Relaxed structures: YSc2Al2N5

Biaxial strain was applied to YSc2Al2N5 in the (10-10) plane. Positive strain is tensile. The atoms and the rest of the lattice relaxed, so that the only stress is the imposed one.

YSc2Al2N5 (R3m), relaxed in PBE (VASP):
{"group": "R3m", "cell": {"a": 3.142, "c": 38.374}, "sites": [["Al", "3a", 0, 0, 0.0014], ["Al", "3a", 0, 0, 0.3954], ["N", "3a", 0, 0, 0.091], ["N", "3a", 0, 0, 0.3053], ["N", "3a", 0, 0, 0.5016], ["N", "3a", 0, 0, 0.6982], ["N", "3a", 0, 0, 0.9034], ["Sc", "3a", 0, 0, 0.2027], ["Sc", "3a", 0, 0, 0.6045], ["Y", "3a", 0, 0, 0.7964]]}

YSc2Al2N5 (R3m), -0.75% biaxial strain in the (10-10) plane, relaxed in PBE (VASP):
{"group": "Cm", "cell": {"a": 5.469, "b": 3.118, "c": 12.835, "beta": 98.42}, "sites": [["Al", "2a", 0.0029, 0, 0.0043], ["Al", "2a", 0.3923, 0, 0.1861], ["N", "2a", 0.0015, 0.5, 0.505], ["N", "2a", 0.0864, 0, 0.2728], ["N", "2a", 0.198, 0.5, 0.0946], ["N", "2a", 0.3092, 0, 0.916], ["N", "2a", 0.4054, 0.5, 0.7104], ["Sc", "2a", 0.1073, 0.5, 0.8137], ["Sc", "2a", 0.2034, 0, 0.6081], ["Y", "2a", 0.2937, 0.5, 0.389]]}

YSc2Al2N5 (R3m), +0.75% biaxial strain in the (10-10) plane, relaxed in PBE (VASP):
{"group": "Cm", "cell": {"a": 5.417, "b": 3.165, "c": 13.006, "beta": 97.7}, "sites": [["Al", "2a", 0.3986, 0, 0.1864], ["Al", "2a", 0.4998, 0.5, 0.0042], ["N", "2a", 0.0019, 0.5, 0.5049], ["N", "2a", 0.0958, 0, 0.2732], ["N", "2a", 0.1986, 0.5, 0.0947], ["N", "2a", 0.3013, 0, 0.9157], ["N", "2a", 0.4014, 0.5, 0.7102], ["Sc", "2a", 0.1016, 0.5, 0.8134], ["Sc", "2a", 0.202, 0, 0.6079], ["Y", "2a", 0.2992, 0.5, 0.3892]]}

YSc2Al2N5 (R3m), +1.5% biaxial strain in the (10-10) plane, relaxed in PBE (VASP):
{"group": "Cm", "cell": {"a": 5.393, "b": 3.189, "c": 13.091, "beta": 97.31}, "sites": [["Al", "2a", 0.4018, 0, 0.1867], ["Al", "2a", 0.4977, 0.5, 0.0043], ["N", "2a", 0.0022, 0.5, 0.5048], ["N", "2a", 0.1007, 0, 0.2735], ["N", "2a", 0.1992, 0.5, 0.0947], ["N", "2a", 0.297, 0, 0.9155], ["N", "2a", 0.3992, 0.5, 0.71], ["Sc", "2a", 0.0984, 0.5, 0.8133], ["Sc", "2a", 0.2014, 0, 0.6079], ["Y", "2a", 0.3024, 0.5, 0.3894]]}

YSc2Al2N5 (R3m), +1.5% biaxial strain in the (10-10) plane, other dimensions held, relaxed in PBE (VASP):
{"group": "Cm", "cell": {"a": 5.441, "b": 3.189, "c": 13.111, "beta": 97.95}, "sites": [["Al", "2a", 0.0001, 0, 0.9958], ["Al", "2a", 0.1011, 0.5, 0.8133], ["N", "2a", 0.0988, 0, 0.29], ["N", "2a", 0.1989, 0.5, 0.0846], ["N", "2a", 0.3014, 0, 0.9052], ["N", "2a", 0.4039, 0.5, 0.7263], ["N", "2a", 0.4983, 0, 0.4953], ["Sc", "2a", 0.2981, 0.5, 0.3922], ["Sc", "2a", 0.3985, 0, 0.1868], ["Y", "2a", 0.2008, 0, 0.6105]]}
